Relaxed structures: AlB2

In AlB2, one Al atom in 18 was replaced by Nb or Re. All runs used one cell of 54 atoms, in which the atoms and the lattice relaxed.

AlB2 (P-3m1), relaxed in r2SCAN:
{"group": "P-3m1", "cell": {"a": 2.992, "c": 3.266}, "sites": [["Al", "1a", 0, 0, 0], ["B", "2d", "1/3", "2/3", 0.4998]]}

AlB2 (P-3m1), relaxed in PBEsol:
{"group": "P-3m1", "cell": {"a": 2.998, "c": 3.26}, "sites": [["Al", "1a", 0, 0, 0], ["B", "2d", "1/3", "2/3", 0.4998]]}

AlB2 (P-3m1), relaxed in r2SCAN+SOC:
{"group": "P-3m1", "cell": {"a": 2.992, "c": 3.266}, "sites": [["Al", "1a", 0, 0, 0], ["B", "2d", "1/3", "2/3", 0.4998]]}

AlB2 (P-3m1), relaxed in HSE06:
{"group": "P-3m1", "cell": {"a": 2.993, "c": 3.259}, "sites": [["Al", "1a", 0, 0, 0], ["B", "2d", "1/3", "2/3", 0.4998]]}

Nb substituting for Al in AlB2 (P-3m1), 1 in 18, relaxed in r2SCAN:
{"group": "R-3m", "cell": {"a": 8.974, "c": 19.752}, "sites": [["Al", "3b", 0, 0, 0.5], ["Al", "6c", 0, 0, 0.1704], ["Al", "6c", 0, 0, 0.335], ["Al", "18f", 0, 0.3276, 0], ["Al", "18g", 0, 0.3335, 0.5], ["B", "18h", 0.1106, 0.2212, 0.5824], ["B", "18h", 0.1106, 0.2213, 0.7486], ["B", "18h", 0.1107, 0.5554, 0.9182], ["B", "18h", 0.1107, 0.5554, 0.0842], ["B", "18h", 0.111, 0.5555, 0.5798], ["B", "18h", 0.111, 0.5555, 0.7535], ["Nb", "3a", 0, 0, 0]]}

Nb substituting for Al in AlB2 (P-3m1), 1 in 18, relaxed in PBEsol:
{"group": "R-3m", "cell": {"a": 8.983, "c": 19.728}, "sites": [["Al", "3b", 0, 0, 0.5], ["Al", "6c", 0, 0, 0.1699], ["Al", "6c", 0, 0, 0.3348], ["Al", "18f", 0, 0.328, 0], ["Al", "18g", 0, 0.3338, 0.5], ["B", "18h", 0.1106, 0.2212, 0.5825], ["B", "18h", 0.1107, 0.2214, 0.7488], ["B", "18h", 0.1107, 0.5554, 0.0841], ["B", "18h", 0.1107, 0.5554, 0.9181], ["B", "18h", 0.1111, 0.2221, 0.0863], ["B", "18h", 0.1111, 0.2222, 0.9137], ["Nb", "3a", 0, 0, 0]]}

Nb substituting for Al in AlB2 (P-3m1), 1 in 18, relaxed in r2SCAN+SOC:
{"group": "R-3m", "cell": {"a": 8.974, "c": 19.755}, "sites": [["Al", "3b", 0, 0, 0.5], ["Al", "6c", 0, 0, 0.1705], ["Al", "6c", 0, 0, 0.335], ["Al", "18f", 0, 0.3276, 0], ["Al", "18g", 0, 0.3335, 0.5], ["B", "18h", 0.1106, 0.2211, 0.5824], ["B", "18h", 0.1106, 0.2213, 0.7486], ["B", "18h", 0.1107, 0.5554, 0.9182], ["B", "18h", 0.1107, 0.5554, 0.0842], ["B", "18h", 0.111, 0.5555, 0.5798], ["B", "18h", 0.111, 0.5555, 0.7535], ["Nb", "3a", 0, 0, 0]]}

Nb substituting for Al in AlB2 (P-3m1), 1 in 18, relaxed in HSE06:
{"group": "R-3m", "cell": {"a": 8.968, "c": 19.741}, "sites": [["Al", "3b", 0, 0, 0.5], ["Al", "6c", 0, 0, 0.1703], ["Al", "6c", 0, 0, 0.335], ["Al", "18f", 0, 0.3278, 0], ["Al", "18g", 0, 0.3337, 0.5], ["B", "18h", 0.1106, 0.2211, 0.5824], ["B", "18h", 0.1106, 0.2213, 0.7487], ["B", "18h", 0.1107, 0.5554, 0.9182], ["B", "18h", 0.1108, 0.5554, 0.0842], ["B", "18h", 0.111, 0.222, 0.9135], ["B", "18h", 0.111, 0.222, 0.0866], ["Nb", "3a", 0, 0, 0]]}

Re substituting for Al in AlB2 (P-3m1), 1 in 18, relaxed in r2SCAN:
{"group": "R-3m", "cell": {"a": 8.975, "c": 19.553}, "sites": [["Al", "3b", 0, 0, 0.5], ["Al", "6c", 0, 0, 0.1696], ["Al", "6c", 0, 0, 0.3347], ["Al", "18f", 0, 0.3294, 0], ["Al", "18g", 0, 0.3331, 0.5], ["B", "18h", 0.1104, 0.5552, 0.2502], ["B", "18h", 0.1105, 0.221, 0.0853], ["B", "18h", 0.1106, 0.2212, 0.9146], ["B", "18h", 0.1107, 0.5553, 0.0836], ["B", "18h", 0.1107, 0.5554, 0.4153], ["B", "18h", 0.1109, 0.5555, 0.9177], ["Re", "3a", 0, 0, 0]]}

Re substituting for Al in AlB2 (P-3m1), 1 in 18, relaxed in PBEsol:
{"group": "R-3m", "cell": {"a": 8.988, "c": 19.531}, "sites": [["Al", "3b", 0, 0, 0.5], ["Al", "6c", 0, 0, 0.1692], ["Al", "6c", 0, 0, 0.3345], ["Al", "18f", 0, 0.3302, 0], ["Al", "18g", 0, 0.3334, 0.5], ["B", "18h", 0.1104, 0.2208, 0.0848], ["B", "18h", 0.1105, 0.5552, 0.2502], ["B", "18h", 0.1105, 0.221, 0.9152], ["B", "18h", 0.1106, 0.5553, 0.4153], ["B", "18h", 0.1107, 0.5554, 0.0836], ["B", "18h", 0.1109, 0.5555, 0.9176], ["Re", "3a", 0, 0, 0]]}

Re substituting for Al in AlB2 (P-3m1), 1 in 18, relaxed in r2SCAN+SOC:
{"group": "R-3m", "cell": {"a": 8.975, "c": 19.556}, "sites": [["Al", "3b", 0, 0, 0.5], ["Al", "6c", 0, 0, 0.1696], ["Al", "6c", 0, 0, 0.3347], ["Al", "18f", 0, 0.3294, 0], ["Al", "18g", 0, 0.3331, 0.5], ["B", "18h", 0.1105, 0.5552, 0.2502], ["B", "18h", 0.1105, 0.2211, 0.0853], ["B", "18h", 0.1106, 0.2212, 0.9147], ["B", "18h", 0.1107, 0.5553, 0.0836], ["B", "18h", 0.1107, 0.5554, 0.4153], ["B", "18h", 0.1109, 0.5555, 0.9177], ["Re", "3a", 0, 0, 0]]}

Re substituting for Al in AlB2 (P-3m1), 1 in 18, relaxed in HSE06:
{"group": "R-3m", "cell": {"a": 8.971, "c": 19.551}, "sites": [["Al", "3b", 0, 0, 0.5], ["Al", "6c", 0, 0, 0.1693], ["Al", "6c", 0, 0, 0.3346], ["Al", "18f", 0, 0.3299, 0], ["Al", "18g", 0, 0.3331, 0.5], ["B", "18h", 0.1103, 0.2206, 0.0851], ["B", "18h", 0.1104, 0.5552, 0.2502], ["B", "18h", 0.1104, 0.2208, 0.915], ["B", "18h", 0.1106, 0.5553, 0.0836], ["B", "18h", 0.1107, 0.5553, 0.4154], ["B", "18h", 0.111, 0.5555, 0.9176], ["Re", "3a", 0, 0, 0]]}
